Relaxed structures: Ba2As2Se5

One point defect at a time was put into Ba2As2Se5: As vacancy (site 1 of 4); As vacancy (site 4 of 4); Ba interstitial. The perfect cell has 36 atoms. Its lattice was held, and the atoms relaxed.

Ba2As2Se5 (P21), relaxed in PBE (VASP):
{"group": "P2_1", "cell": {"a": 9.513, "b": 12.593, "c": 10.254, "beta": 117.04}, "sites": [["As", "2a", 0.0368, 0.3017, 0.5107], ["As", "2a", 0.2161, 0.9893, 0.0066], ["As", "2a", 0.2374, 0.8767, 0.7529], ["As", "2a", 0.3915, 0.4185, 0.2616], ["Ba", "2a", 0.0764, 0.7264, 0.1418], ["Ba", "2a", 0.1781, 0.0686, 0.3472], ["Ba", "2a", 0.3305, 0.5661, 0.6459], ["Ba", "2a", 0.4165, 0.2188, 0.8398], ["Se", "2a", 0.0455, 0.4808, 0.0115], ["Se", "2a", 0.0486, 0.1199, 0.6043], ["Se", "2a", 0.1135, 0.3957, 0.7373], ["Se", "2a", 0.2163, 0.7092, 0.8606], ["Se", "2a", 0.2712, 0.3146, 0.4793], ["Se", "2a", 0.2977, 0.1686, 0.0998], ["Se", "2a", 0.3418, 0.8338, 0.5728], ["Se", "2a", 0.3711, 0.8958, 0.2353], ["Se", "2a", 0.4332, 0.5939, 0.3675], ["Se", "2a", 0.49, 0.447, 0.0729]]}

A neutral As vacancy (site 1 of 4) in Ba2As2Se5 (P21), 36-atom cell, spin-polarized, relaxed in PBE (VASP):
35
Lattice="-9.5135 0 0.0044 4.6574 0 -9.1347 0 -12.5928 0" pbc="T T T"
As -2.741 -6.401 -9.125
Se -4.112 -12.459 -9.002
Se -0.336 -0.622 -8.481
Se -2.528 -4.114 -8.259
Se 2.049 -3.678 -7.862
Ba -0.039 -9.798 -7.65
Ba -4.82 -9.565 -7.503
Se -2.312 -7.564 -7.025
Se 2.251 -7.528 -6.756
As 1.428 -1.589 -6.826
As -2.163 -0.99 -6.81
Ba -4.753 -5.465 -5.958
Ba -0.146 -5.424 -5.956
Se -2.401 -11.427 -5.753
Se 2.37 -11.01 -5.465
Se -0.466 -2.075 -5.265
Se -4.497 -2.3 -4.712
As 2.014 -8.683 -4.621
Se -0.377 -8.562 -4.405
As -6.86 -2.544 -4.446
Se -4.41 -8.482 -4.059
Se -7.201 -4.832 -3.647
Se -2.501 -5.163 -3.401
Ba -0.11 -11.701 -3.321
Ba -4.767 -11.768 -3.192
As -2.898 -7.401 -2.465
Se -7.246 -1.373 -2.402
Se -2.326 -1.277 -2.132
Ba -0.08 -3.661 -1.438
Ba -4.774 -3.634 -1.445
Se -7.66 -10.592 -0.885
Se -2.309 -10.398 -0.928
Se -4.433 -6.962 -0.631
As -1.854 -12.585 -0.142
Se -0.293 -6.636 -0.12

A neutral As vacancy (site 4 of 4) in Ba2As2Se5 (P21), 36-atom cell, spin-polarized, relaxed in PBE (VASP):
35
Lattice="-9.5135 0 0.0044 4.6574 0 -9.1347 0 -12.5928 0" pbc="T T T"
As -2.677 -6.48 -8.983
Se -4.462 -0.246 -9.005
Se 3.685 -6.763 -8.783
Se -0.498 -0.592 -8.46
Se -2.471 -4.215 -8.152
Ba -0.041 -9.82 -7.769
Se 2.103 -3.536 -7.831
Ba -4.863 -9.817 -7.688
Se -2.406 -7.639 -6.898
Se 2.372 -7.526 -6.898
As 1.307 -1.312 -6.856
As -2.271 -0.949 -6.689
Ba -0.083 -5.386 -5.87
Se 2.218 -11.539 -5.843
Se -2.387 -11.324 -5.755
Ba -4.771 -5.471 -5.835
Se -0.476 -1.94 -5.201
Se -4.451 -2.376 -4.702
As -6.844 -2.466 -4.425
Se -0.323 -8.298 -4.078
Se -4.33 -8.462 -4.036
Se -7.215 -4.741 -3.578
Ba -4.724 -11.817 -3.337
Se -2.299 -5.179 -3.343
Ba 0.033 -11.595 -3.177
As -2.143 -7.538 -2.754
As -6.244 -8.002 -2.533
Se -7.188 -1.312 -2.335
Se -2.365 -1.301 -2.196
Se -6.825 -10.066 -1.409
Ba -4.756 -3.509 -1.44
Ba -0.067 -3.453 -1.175
Se -2.345 -10.451 -0.945
Se -4.97 -6.89 -0.729
As -1.999 -0.12 -0.106

A neutral Ba interstitial in Ba2As2Se5 (P21), 36-atom cell, relaxed in PBE (VASP):
37
Lattice="-9.5135 0 0.0044 4.6574 0 -9.1347 0 -12.5928 0" pbc="T T T"
As -2.877 -6.275 -9.077
Se -0.495 -0.593 -8.472
Se -2.732 -3.989 -8.166
Ba -4.791 -9.584 -8.041
Se 2.069 -3.808 -7.767
Ba -0.095 -9.835 -7.718
Ba -5.168 -1.546 -7.066
Se -2.428 -7.546 -7.031
As -2.156 -0.908 -6.86
Se 2.355 -7.673 -6.747
As 1.243 -1.752 -6.647
Se -2.653 -11.344 -5.869
Ba -4.766 -5.609 -5.816
Ba -0.074 -5.579 -5.808
Se 2.355 -11.212 -5.623
Se -0.439 -2.324 -5.077
As 2.076 -8.896 -4.696
Se -0.305 -8.703 -4.419
As -6.728 -2.809 -4.374
Se -4.196 -2.572 -4.377
Se -4.24 -8.465 -3.892
Ba -0.191 -11.852 -3.469
Se -7.191 -5.097 -3.408
Se -2.43 -5.224 -3.348
Ba -4.799 -11.763 -3.185
Se -7.198 -1.423 -2.474
As -6.067 -7.865 -2.264
As -2.482 -7.413 -2.338
Se -2.532 -1.294 -2.127
Ba -0.075 -3.557 -1.67
Se -6.838 -9.945 -1.279
Ba -4.823 -3.567 -1.265
Se -2.5 -10.339 -1.077
Se -4.305 -6.978 -0.639
Se -9.051 -12.469 -0.355
As -1.986 -12.507 -0.213
Se -0.418 -6.489 -0.137
